Relaxed structures: Si4CSn3

Biaxial strain was applied to Si4CSn3 in the (001) plane. Positive strain is tensile. Indices refer to the conventional cell of the ordered crystal (Pmm2). The atoms and the rest of the lattice relaxed, so that the only stress is the imposed one.

Si4CSn3 (Pmm2), -2% biaxial strain in the (001) plane, relaxed in r2SCAN (VASP):
{"group": "Pmm2", "cell": {"a": 3.854, "b": 7.83, "c": 5.68}, "sites": [["C", "1d", 0.5, 0.5, 0.7375], ["Si", "1a", 0, 0, 0.04], ["Si", "1b", 0, 0.5, 0.9055], ["Si", "2h", 0.5, 0.3022, 0.5386], ["Sn", "1c", 0.5, 0, 0.7479], ["Sn", "2g", 0, 0.282, 0.246]]}

Si4CSn3 (Pmm2), -2% biaxial strain in the (001) plane, relaxed in PBEsol (GPAW):
{"group": "Pmm2", "cell": {"a": 3.831, "b": 7.788, "c": 5.656}, "sites": [["C", "1d", 0.5, 0.5, 0.7433], ["Si", "1a", 0, 0, 0.0447], ["Si", "1b", 0, 0.5, 0.8949], ["Si", "2h", 0.5, 0.3031, 0.5411], ["Sn", "1c", 0.5, 0, 0.7471], ["Sn", "2g", 0, 0.2865, 0.2439]]}

Si4CSn3 (Pmm2), -1% biaxial strain in the (001) plane, relaxed in r2SCAN (VASP):
{"group": "Pmm2", "cell": {"a": 3.893, "b": 7.91, "c": 5.635}, "sites": [["C", "1d", 0.5, 0.5, 0.7367], ["Si", "1a", 0, 0, 0.04], ["Si", "1b", 0, 0.5, 0.9064], ["Si", "2h", 0.5, 0.3027, 0.5383], ["Sn", "1c", 0.5, 0, 0.748], ["Sn", "2g", 0, 0.2812, 0.2462]]}

Si4CSn3 (Pmm2), -1% biaxial strain in the (001) plane, relaxed in PBEsol (GPAW):
{"group": "Pmm2", "cell": {"a": 3.87, "b": 7.868, "c": 5.603}, "sites": [["C", "1d", 0.5, 0.5, 0.7427], ["Si", "1a", 0, 0, 0.045], ["Si", "1b", 0, 0.5, 0.8955], ["Si", "2h", 0.5, 0.3035, 0.5409], ["Sn", "1c", 0.5, 0, 0.7468], ["Sn", "2g", 0, 0.2855, 0.2441]]}

Si4CSn3 (Pmm2), +1% biaxial strain in the (001) plane, relaxed in r2SCAN (VASP):
{"group": "Pmm2", "cell": {"a": 3.972, "b": 8.07, "c": 5.542}, "sites": [["C", "1d", 0.5, 0.5, 0.7347], ["Si", "1a", 0, 0, 0.0402], ["Si", "1b", 0, 0.5, 0.9075], ["Si", "2h", 0.5, 0.3037, 0.5379], ["Sn", "1c", 0.5, 0, 0.7485], ["Sn", "2g", 0, 0.2796, 0.2467]]}

Si4CSn3 (Pmm2), +1% biaxial strain in the (001) plane, relaxed in PBEsol (GPAW):
{"group": "Pmm2", "cell": {"a": 3.948, "b": 8.027, "c": 5.492}, "sites": [["C", "1d", 0.5, 0.5, 0.7416], ["Si", "1a", 0, 0, 0.0456], ["Si", "1b", 0, 0.5, 0.8954], ["Si", "2h", 0.5, 0.3046, 0.5408], ["Sn", "1c", 0.5, 0, 0.7467], ["Sn", "2g", 0, 0.2839, 0.2445]]}

Si4CSn3 (Pmm2), +2% biaxial strain in the (001) plane, relaxed in r2SCAN (VASP):
{"group": "Pmm2", "cell": {"a": 4.011, "b": 8.15, "c": 5.493}, "sites": [["C", "1d", 0.5, 0.5, 0.7337], ["Si", "1a", 0, 0, 0.0404], ["Si", "1b", 0, 0.5, 0.9077], ["Si", "2h", 0.5, 0.3043, 0.5377], ["Sn", "1c", 0.5, 0, 0.7489], ["Sn", "2g", 0, 0.2789, 0.247]]}

Si4CSn3 (Pmm2), +2% biaxial strain in the (001) plane, relaxed in PBEsol (GPAW):
{"group": "Pmm2", "cell": {"a": 3.987, "b": 8.106, "c": 5.427}, "sites": [["C", "1d", 0.5, 0.5, 0.7414], ["Si", "1a", 0, 0, 0.0462], ["Si", "1b", 0, 0.5, 0.8941], ["Si", "2h", 0.5, 0.3053, 0.541], ["Sn", "1c", 0.5, 0, 0.7469], ["Sn", "2g", 0, 0.2834, 0.2447]]}

Si4CSn3 (Pmm2), +2% biaxial strain in the (001) plane, other dimensions held, relaxed in r2SCAN (VASP):
{"group": "Pmm2", "cell": {"a": 4.011, "b": 8.15, "c": 5.592}, "sites": [["C", "1d", 0.5, 0.5, 0.7318], ["Si", "1a", 0, 0, 0.0397], ["Si", "1b", 0, 0.5, 0.9095], ["Si", "2h", 0.5, 0.3041, 0.5369], ["Sn", "1c", 0.5, 0, 0.7505], ["Sn", "2g", 0, 0.2789, 0.2473]]}

Si4CSn3 (Pmm2), +2% biaxial strain in the (001) plane, other dimensions held, relaxed in PBEsol (GPAW):
{"group": "Pmm2", "cell": {"a": 3.987, "b": 8.106, "c": 5.55}, "sites": [["C", "1d", 0.5, 0.5, 0.7384], ["Si", "1a", 0, 0, 0.0448], ["Si", "1b", 0, 0.5, 0.8981], ["Si", "2h", 0.5, 0.3049, 0.5397], ["Sn", "1c", 0.5, 0, 0.7488], ["Sn", "2g", 0, 0.2829, 0.2452]]}
